Relaxed structures: AgZnAsO4

In AgZnAsO4, every As atom was replaced by P or Sb. Each began in the structure of AgZnAsO4, and the atoms and the lattice relaxed within its symmetry.

AgZnAsO4 (I-4), relaxed in AM05 (VASP):
{"group": "I-4", "cell": {"a": 4.992, "c": 8.372}, "sites": [["Ag", "2a", 0, 0, 0], ["As", "2b", 0, 0, 0.5], ["O", "8g", 0.168, 0.2281, 0.6162], ["Zn", "2d", 0, 0.5, 0.75]]}

AgZnAsO4 (I-4), relaxed in OFR2 (VASP):
{"group": "I-4", "cell": {"a": 5.022, "c": 7.955}, "sites": [["Ag", "2a", 0, 0, 0], ["As", "2b", 0, 0, 0.5], ["O", "8g", 0.1767, 0.2205, 0.6223], ["Zn", "2d", 0, 0.5, 0.75]]}

AgZnSbO4 (I-4), relaxed in PBEsol (Quantum ESPRESSO) (doubtful: two programs disagree under PBEsol):
{"group": "I-4", "cell": {"a": 5.18, "c": 8.37}, "sites": [["Ag", "2a", 0, 0, 0], ["O", "8g", 0.1856, 0.2464, 0.6236], ["Sb", "2b", 0, 0, 0.5], ["Zn", "2d", 0, 0.5, 0.75]]}

AgZnSbO4 (I-4), relaxed in AM05 (VASP):
{"group": "I-4", "cell": {"a": 5.168, "c": 8.667}, "sites": [["Ag", "2a", 0, 0, 0], ["O", "8g", 0.18, 0.2506, 0.6203], ["Sb", "2b", 0, 0, 0.5], ["Zn", "2d", 0, 0.5, 0.75]]}

AgZnSbO4 (I-4), relaxed in OFR2 (VASP):
{"group": "I-4", "cell": {"a": 5.234, "c": 8.07}, "sites": [["Ag", "2a", 0, 0, 0], ["O", "8g", 0.1889, 0.2428, 0.6269], ["Sb", "2b", 0, 0, 0.5], ["Zn", "2d", 0, 0.5, 0.75]]}

AgZnSbO4 (I-4), held on the lattice of AgZnAsO4, relaxed in HSE06 (VASP) (doubtful: two programs disagree under PBEsol):
{"group": "I-4", "cell": {"a": 5.046, "c": 8.377}, "sites": [["Ag", "2a", 0, 0, 0], ["O", "8g", 0.1907, 0.2366, 0.6281], ["Sb", "2b", 0, 0, 0.5], ["Zn", "2d", 0, 0.5, 0.75]]}
